Relaxed structures: Y3Sc4N7

One point defect at a time was put into Y3Sc4N7: Sc vacancy (site 2 of 2); Y vacancy (site 2 of 2); Y interstitial. The perfect cell has 42 atoms. Its lattice was held, and the atoms relaxed.

Y3Sc4N7 (R-3m), relaxed in r2SCAN:
{"group": "R-3m", "cell": {"a": 3.306, "c": 56.662}, "sites": [["N", "3b", 0, 0, 0.5], ["N", "6c", 0, 0, 0.0764], ["N", "6c", 0, 0, 0.2118], ["N", "6c", 0, 0, 0.3588], ["Sc", "6c", 0, 0, 0.1441], ["Sc", "6c", 0, 0, 0.4324], ["Y", "3a", 0, 0, 0], ["Y", "6c", 0, 0, 0.2823]]}

Y3Sc4N7 (started in R-3m), relaxed in PBEsol (doubtful: it relaxed to a cell whose proportions differ from the given one's by over 8%):
{"group": "C2/m", "cell": {"a": 5.683, "b": 3.281, "c": 18.836, "beta": 95.77}, "sites": [["N", "2d", 0, 0.5, 0.5], ["N", "4i", 0.0764, 0, 0.2296], ["N", "4i", 0.1412, 0.5, 0.9234], ["N", "4i", 0.2118, 0, 0.6351], ["Sc", "4i", 0.0675, 0.5, 0.7027], ["Sc", "4i", 0.1442, 0, 0.4324], ["Y", "2a", 0, 0, 0], ["Y", "4i", 0.2178, 0.5, 0.1531]]}

A neutral Sc vacancy (site 2 of 2) in Y3Sc4N7 (R-3m), 42-atom cell, spin-polarized, relaxed in r2SCAN:
41
Lattice="0 5.7256 0 4.9586 -2.8628 0 -1.6528 -0.9543 -18.8874" pbc="T T T"
N 3.306 -1.91 -17.44
N 1.652 0.955 -17.44
N 0 3.817 -17.44
Y 0 0 -15.989
Y 3.305 0 -15.974
Y 1.653 2.863 -15.989
N 1.653 -0.954 -14.556
N -0.001 1.909 -14.556
N 3.305 1.907 -14.556
Sc 3.306 -1.935 -13.24
Sc 1.63 0.968 -13.24
Sc 0.023 3.83 -13.24
N 0 0 -12.043
N 3.306 0 -11.966
N 1.653 2.863 -12.043
Sc 1.702 -0.926 -10.646
Sc -0.048 1.937 -10.646
Sc 3.306 1.853 -10.646
N 3.306 -2.065 -9.528
N 1.518 1.033 -9.528
N 0.137 3.896 -9.529
Sc 0.001 0 -8.168
Sc 1.653 2.864 -8.168
N 1.516 -1.033 -6.814
N 0.136 1.83 -6.814
N 3.306 2.066 -6.814
Sc 3.305 -1.858 -5.682
Sc 1.696 0.929 -5.682
Sc -0.043 3.792 -5.682
N 3.305 0 -4.369
N 0 0 -4.296
N 1.653 2.863 -4.296
Y 1.642 -0.961 -2.921
Y 0.011 1.902 -2.922
Y 3.305 1.921 -2.922
N 3.306 -1.907 -1.444
N 1.654 0.954 -1.444
N -0.001 3.816 -1.443
Y 0 -0.001 -0.005
Y 3.306 0 -0.012
Y 1.652 2.863 -0.005

A neutral Sc vacancy (site 2 of 2) in Y3Sc4N7 (R-3m), 42-atom cell, spin-polarized, relaxed in PBEsol (doubtful):
41
Lattice="0 5.683 0 4.9216 -2.8415 0 -1.6405 -0.9472 -18.7402" pbc="T T T"
N 3.282 -1.896 -17.3
N 1.64 0.949 -17.3
N 0 3.789 -17.3
Y 0 0 -15.86
Y 1.641 2.841 -15.86
Y 3.281 0 -15.848
N 1.642 -0.947 -14.435
N -0.002 1.895 -14.434
N 3.28 1.892 -14.434
Sc 3.28 -1.917 -13.131
Sc 1.62 0.958 -13.131
Sc 0.018 3.799 -13.132
N -0.002 -0.001 -11.949
N 3.28 -0.001 -11.881
N 1.639 2.841 -11.949
Sc 1.688 -0.92 -10.558
Sc 3.28 1.836 -10.557
Sc -0.051 1.923 -10.557
N 3.28 -2.057 -9.462
N 1.499 1.027 -9.462
N 0.139 3.869 -9.461
Sc 0 0 -8.102
Sc 1.641 2.841 -8.102
N 1.497 -1.03 -6.764
N 0.145 1.812 -6.763
N 3.282 2.061 -6.763
Sc 3.282 -1.842 -5.647
Sc 1.686 0.922 -5.647
Sc -0.044 3.763 -5.646
N 0.002 0.001 -4.265
N 3.282 0.001 -4.333
N 1.642 2.843 -4.265
Y 1.633 -0.952 -2.904
Y 0.01 1.89 -2.905
Y 3.282 1.905 -2.905
N 3.282 -1.892 -1.432
N 1.643 0.947 -1.432
N 0 3.788 -1.431
Y 0 0 -0.006
Y 3.282 0.001 -0.012
Y 1.641 2.842 -0.006

A neutral Y vacancy (site 2 of 2) in Y3Sc4N7 (R-3m), 42-atom cell, spin-polarized, relaxed in r2SCAN:
{"group": "C2/m", "cell": {"a": 5.726, "b": 9.917, "c": 18.984, "beta": 95.77}, "sites": [["N", "2d", 0, 0.5, 0.5], ["N", "4h", 0, 0.1669, 0.5], ["N", "4i", 0.0768, 0, 0.2305], ["N", "4i", 0.1162, 0.5, 0.9185], ["N", "4i", 0.2113, 0, 0.6342], ["N", "8j", 0.0772, 0.3333, 0.2318], ["N", "8j", 0.1512, 0.1783, 0.9185], ["N", "8j", 0.2115, 0.3334, 0.6343], ["Sc", "4i", 0.0645, 0.5, 0.7038], ["Sc", "4i", 0.1437, 0, 0.4317], ["Sc", "8j", 0.0696, 0.1684, 0.7038], ["Sc", "8j", 0.1442, 0.3334, 0.4323], ["Y", "4g", 0, 0.3333, 0], ["Y", "4i", 0.2224, 0.5, 0.1504], ["Y", "8j", 0.214, 0.1638, 0.1504]]}

A neutral Y vacancy (site 2 of 2) in Y3Sc4N7 (R-3m), 42-atom cell, spin-polarized, relaxed in PBEsol (doubtful: it relaxed to a cell whose proportions differ from the given one's by over 8%):
{"group": "C2/m", "cell": {"a": 5.683, "b": 9.843, "c": 18.836, "beta": 95.77}, "sites": [["N", "2d", 0, 0.5, 0.5], ["N", "4h", 0, 0.1669, 0.5], ["N", "4i", 0.0771, 0, 0.2314], ["N", "4i", 0.115, 0.5, 0.9184], ["N", "4i", 0.2113, 0, 0.634], ["N", "8j", 0.0772, 0.3333, 0.2322], ["N", "8j", 0.1518, 0.1789, 0.9184], ["N", "8j", 0.2115, 0.3334, 0.634], ["Sc", "4i", 0.065, 0.5, 0.7037], ["Sc", "4i", 0.1437, 0, 0.4318], ["Sc", "8j", 0.0695, 0.1682, 0.7038], ["Sc", "8j", 0.1441, 0.3334, 0.4323], ["Y", "4g", 0, 0.3333, 0], ["Y", "4i", 0.223, 0.5, 0.1502], ["Y", "8j", 0.2135, 0.1635, 0.1503]]}
